Pb3HgS4 (R-3m)

The starting structure is that of Pb3CdSe4 (R-3m), with Cd replaced by Hg and Se replaced by S.

PBEsol: plane-wave DFT (VASP), gave the structure
HSEsol: hybrid DFT (VASP), at the PBEsol geometry
PET-MAD-S 1.6: machine-learned potential, relaxed for itself
r2SCAN: meta-GGA DFT (VASP), at the PBEsol geometry

Computing times, on virtual CPUs of a shared server
Method | k-points | One run
PBEsol (VASP) | 8×8×8 | 2.8 min on 4 CPUs
r2SCAN (VASP) | 8×8×8 | 13 min on 4 CPUs
HSEsol (VASP) | 4×4×4 | 15 min on 8 CPUs
PET-MAD-S 1.6 | n/a | under 1 s on 1 CPU
One run is the wall time to compute the 8-atom cell from scratch, at fixed geometry with those k-points, plus any analysis of its bands, orbitals and charges, which differs between methods.

A machine-learned potential finds that this structure, once disturbed, distorts and gains at least 43 meV per atom. Spin-orbit coupling is left out of the properties listed below, though the crystal holds Hg and Pb. The formation energy's elemental references include the S8 molecule.

{"space_group": "R-3m (No. 166, hexagonal axes)", "abc_angstrom": [4.114, 4.114, 39.701], "angles": [90, 90, 120], "sites": [["S", "6c", 0, 0, 0.1231], ["S", "6c", 0, 0, 0.3698], ["Hg", "3a", 0, 0, 0], ["Pb", "6c", 0, 0, 0.2537], ["Pb", "3b", 0, 0, 0.5]]}

Hg has 6 S at 2.78 Å; Pb has 6 S at 2.93 to 2.94 Å.

Property | Method and value
Band gap (eV) | PBEsol gives 0.48, HSEsol gives 0.94, r2SCAN gives 0.73
Formation energy (eV/atom) | PBEsol gives −0.417, PET-MAD-S 1.6 gives −0.544
Volume per atom (Å³) | PBEsol gives 24.25, PET-MAD-S 1.6 gives 25.28
Harmonic-mean hole mass (m_e) | PBEsol gives 0.52

In PBEsol the gap is direct; the valence edge is mainly S p and Pb s; the conduction edge is mainly Pb p and S s.

At 0 K, PET-MAD-S 1.6 finds it unstable against strain.